Relaxed structures: MgCd2Zn3O6

One point defect at a time was put into MgCd2Zn3O6: Zn-on-Cd antisite (site 1 of 2); Cd vacancy (site 2 of 2); H interstitial. The perfect cell has 24 atoms. Its lattice was held, and the atoms relaxed.

MgCd2Zn3O6 (Pm), relaxed in r2SCAN+D3(BJ):
{"group": "Pm", "cell": {"a": 5.696, "b": 3.3, "c": 8.313, "beta": 90.15}, "sites": [["Cd", "1a", 0.0006, 0, 0.9927], ["Cd", "1b", 0.5001, 0.5, 0.9911], ["Mg", "1a", 0.6681, 0, 0.3435], ["O", "1a", 0.3349, 0, 0.4189], ["O", "1a", 0.6664, 0, 0.1112], ["O", "1a", 0.9998, 0, 0.7295], ["O", "1b", 0.1672, 0.5, 0.113], ["O", "1b", 0.4998, 0.5, 0.7284], ["O", "1b", 0.8312, 0.5, 0.4189], ["Zn", "1a", 0.3324, 0, 0.6534], ["Zn", "1b", 0.1651, 0.5, 0.3462], ["Zn", "1b", 0.8343, 0.5, 0.6534]]}

A neutral Zn-on-Cd antisite (site 1 of 2) in MgCd2Zn3O6 (Pm), 24-atom cell, relaxed in r2SCAN:
24
Lattice="-5.7205 3.3136 -0.0069 5.7205 3.3136 0.0069 -0.0098 -3.3136 -8.3322" pbc="T T T"
Zn -0.002 0 -8.298
O -0.901 -1.546 -7.485
O 1.778 0 -7.466
O -0.901 1.546 -7.485
O -3.823 0 -7.41
Zn -0.941 -1.641 -5.506
Mg 1.868 0 -5.481
Zn -0.941 1.641 -5.506
Mg 1.887 3.314 -5.461
O -1.917 0 -4.871
O -1.907 3.314 -4.882
O -4.775 1.649 -4.824
O 0.945 1.665 -4.817
Zn -1.899 0 -2.906
Zn -1.87 3.314 -2.881
Zn 0.926 1.683 -2.838
Zn 0.926 4.944 -2.838
O -0.004 0 -2.255
O -2.856 1.659 -2.279
O 2.865 1.655 -2.272
O -0.006 3.314 -2.038
Cd -0.01 0 -0.057
Cd -2.861 1.651 -0.076
Cd 2.86 1.663 -0.069

A neutral Zn-on-Cd antisite (site 1 of 2) in MgCd2Zn3O6 (Pm), 24-atom cell, relaxed in PBEsol:
24
Lattice="-5.7111 3.3114 -0.0087 5.7111 3.3114 0.0087 -0.0124 -3.3114 -8.3141" pbc="T T T"
Zn -0.006 0 -8.288
O -0.903 -1.545 -7.469
O 1.774 0 -7.459
O -0.903 1.545 -7.469
O -3.817 0 -7.407
Zn -0.941 -1.641 -5.492
Mg 1.863 0 -5.468
Zn -0.941 1.641 -5.492
Mg 1.881 3.311 -5.448
O -1.909 0 -4.86
O -1.9 3.311 -4.87
O -4.773 1.648 -4.812
O 0.939 1.663 -4.803
Zn -1.896 0 -2.895
Zn -1.868 3.311 -2.873
Zn 0.922 1.682 -2.827
Zn 0.922 4.941 -2.827
O -2.852 1.658 -2.275
O 2.859 1.654 -2.266
O -0.005 0 -2.245
O -0.008 3.311 -2.035
Cd -0.014 0 -0.055
Cd -2.854 1.648 -0.08
Cd 2.857 1.663 -0.072

A neutral Zn-on-Cd antisite (site 1 of 2) in MgCd2Zn3O6 (Pm), 24-atom cell, relaxed in r2SCAN+D3(BJ):
24
Lattice="-5.6964 3.3002 -0.0074 5.6964 3.3002 0.0074 -0.0105 -3.3002 -8.3132" pbc="T T T"
Zn -0.002 0 -8.281
O -0.898 -1.54 -7.466
O -0.898 1.54 -7.466
O -3.808 0 -7.391
O 1.771 0 -7.444
Zn -0.938 -1.635 -5.494
Mg 1.86 0 -5.467
Zn -0.938 1.635 -5.494
Mg 1.878 3.3 -5.448
O -1.91 0 -4.86
O -1.899 3.3 -4.87
O -4.755 1.642 -4.812
O 0.942 1.658 -4.804
Zn -1.891 0 -2.901
Zn -1.861 3.3 -2.876
Zn 0.922 1.678 -2.832
Zn 0.922 4.923 -2.832
O -0.004 0 -2.251
O 2.853 1.648 -2.267
O -2.844 1.652 -2.275
O -0.006 3.3 -2.03
Cd -0.011 0 -0.061
Cd -2.849 1.644 -0.08
Cd 2.847 1.656 -0.072

A neutral Cd vacancy (site 2 of 2) in MgCd2Zn3O6 (Pm), 24-atom cell, spin-polarized, relaxed in r2SCAN:
23
Lattice="-5.7205 3.3136 -0.0069 5.7205 3.3136 0.0069 -0.0098 -3.3136 -8.3322" pbc="T T T"
O 1.862 -0.093 -7.394
O -3.859 0.093 -7.401
O -0.959 1.657 -7.403
O -0.909 -1.657 -7.349
Zn -0.952 1.657 -5.456
Mg 1.898 -0.002 -5.442
Zn 4.773 1.657 -5.409
Mg 1.898 3.316 -5.442
O -1.909 -0.002 -4.848
O -4.775 1.657 -4.821
O 0.959 1.657 -4.846
O -1.909 3.316 -4.848
Zn -1.921 0.035 -2.867
Zn 0.939 1.657 -2.883
Zn -1.921 3.278 -2.867
Zn -4.75 1.657 -2.846
O -2.866 1.657 -2.385
O -0.01 0.001 -2.257
O 2.864 1.657 -2.292
O -0.01 3.312 -2.257
Cd -0.01 -0.006 -0.078
Cd 2.889 1.657 -0.118
Cd -0.01 3.32 -0.078

A neutral Cd vacancy (site 2 of 2) in MgCd2Zn3O6 (Pm), 24-atom cell, spin-polarized, relaxed in PBEsol:
23
Lattice="-5.7111 3.3114 -0.0087 5.7111 3.3114 0.0087 -0.0124 -3.3114 -8.3141" pbc="T T T"
O -0.956 -1.656 -7.361
O -3.836 0.044 -7.413
O 1.875 -0.044 -7.404
O -0.965 1.656 -7.381
Mg 1.898 0.007 -5.453
Mg 1.898 3.304 -5.453
Zn -0.946 1.656 -5.431
Zn 4.768 1.656 -5.437
O -1.893 -0.007 -4.837
O -4.77 1.656 -4.826
O 0.953 1.656 -4.818
O -1.893 3.318 -4.837
Zn -1.915 0.024 -2.856
Zn 0.935 1.656 -2.856
Zn -1.915 3.287 -2.856
Zn -4.757 1.656 -2.849
O -2.865 1.656 -2.431
O 2.861 1.656 -2.265
O -0.013 -0.003 -2.233
O -0.013 3.315 -2.233
Cd 2.853 1.656 -0.077
Cd -0.004 0.011 -0.042
Cd -0.004 3.3 -0.042

A neutral Cd vacancy (site 2 of 2) in MgCd2Zn3O6 (Pm), 24-atom cell, spin-polarized, relaxed in r2SCAN+D3(BJ):
23
Lattice="-5.6964 3.3002 -0.0074 5.6964 3.3002 0.0074 -0.0105 -3.3002 -8.3132" pbc="T T T"
O 1.865 -0.07 -7.385
O -3.831 0.07 -7.392
O -0.956 1.65 -7.38
O -0.932 -1.65 -7.34
Mg 1.892 0.002 -5.437
Zn -0.947 1.65 -5.439
Zn 4.751 1.65 -5.404
Mg 1.892 3.298 -5.437
O -1.901 -0.002 -4.832
O -4.752 1.65 -4.819
O 0.957 1.65 -4.833
O -1.901 3.302 -4.832
Zn -1.915 0.034 -2.857
Zn 0.935 1.65 -2.876
Zn -1.915 3.266 -2.857
Zn -4.732 1.65 -2.845
O -2.857 1.65 -2.369
O -0.01 0 -2.251
O 2.852 1.65 -2.282
O -0.01 3.3 -2.251
Cd -0.009 -0.002 -0.075
Cd 2.872 1.65 -0.112
Cd -0.009 3.303 -0.075

A neutral H interstitial in MgCd2Zn3O6 (Pm), 24-atom cell, relaxed in r2SCAN:
25
Lattice="-5.7205 3.3136 -0.0069 5.7205 3.3136 0.0069 -0.0098 -3.3136 -8.3322" pbc="T T T"
O -3.9 0 -7.36
O 1.804 0 -7.363
O -1.06 -1.674 -7.34
O -1.06 1.674 -7.34
H 3.813 0 -6.119
Zn -0.941 -1.484 -5.424
Mg 1.718 0 -5.44
Zn -0.941 1.484 -5.424
Mg 1.797 3.314 -5.429
O -1.991 3.314 -5.145
O -2.031 0 -4.782
O -4.832 1.661 -4.801
O 0.889 1.653 -4.794
Zn 0.861 1.646 -2.822
Zn 3.735 3.314 -2.8
Zn 0.861 4.982 -2.822
Zn -1.974 3.314 -2.644
O 2.783 1.641 -2.283
O -2.938 1.673 -2.29
O -0.079 3.314 -2.275
O -0.086 0 -2.247
Cd 2.761 1.653 -0.047
Cd -0.102 3.314 -0.039
Cd 5.656 3.314 -0.038
Cd 2.761 4.974 -0.047

A neutral H interstitial in MgCd2Zn3O6 (Pm), 24-atom cell, relaxed in PBEsol:
25
Lattice="-5.7111 3.3114 -0.0087 5.7111 3.3114 0.0087 -0.0124 -3.3114 -8.3141" pbc="T T T"
O -3.892 0 -7.353
O 1.8 0 -7.36
O -1.059 -1.675 -7.329
O -1.059 1.675 -7.329
H 3.815 0 -6.166
Zn -0.945 -1.49 -5.407
Mg 1.716 0 -5.427
Zn -0.945 1.49 -5.407
Mg 1.791 3.311 -5.413
O -1.978 3.311 -5.178
O -2.025 0 -4.768
O -4.829 1.659 -4.786
O 0.882 1.653 -4.777
Zn 0.852 1.643 -2.81
Zn 3.73 3.311 -2.788
Zn 0.852 4.98 -2.81
Zn -1.976 3.311 -2.59
O 2.773 1.644 -2.272
O -2.938 1.668 -2.281
O -0.079 3.311 -2.259
O -0.088 0 -2.23
Cd 2.758 1.652 -0.047
Cd -0.104 3.311 -0.034
Cd 5.651 3.311 -0.035
Cd 2.758 4.971 -0.047

A neutral H interstitial in MgCd2Zn3O6 (Pm), 24-atom cell, relaxed in r2SCAN+D3(BJ):
25
Lattice="-5.6964 3.3002 -0.0074 5.6964 3.3002 0.0074 -0.0105 -3.3002 -8.3132" pbc="T T T"
O -1.06 -1.669 -7.317
O -3.884 0 -7.343
O 1.793 0 -7.344
O -1.06 1.669 -7.317
H 3.803 0 -6.094
Zn -0.937 -1.475 -5.408
Mg 1.711 0 -5.428
Zn -0.937 1.475 -5.408
Mg 1.788 3.3 -5.417
O -1.983 3.3 -5.121
O -2.027 0 -4.767
O 0.886 1.647 -4.781
O -4.81 1.653 -4.789
Zn 0.859 1.639 -2.815
Zn 3.719 3.3 -2.791
Zn 0.859 4.961 -2.815
Zn -1.962 3.3 -2.665
O 2.774 1.632 -2.282
O -2.923 1.669 -2.289
O -0.077 3.3 -2.27
O -0.085 0 -2.242
Cd 2.747 1.647 -0.054
Cd 2.747 4.954 -0.054
Cd -0.108 3.3 -0.041
Cd 5.631 3.3 -0.039
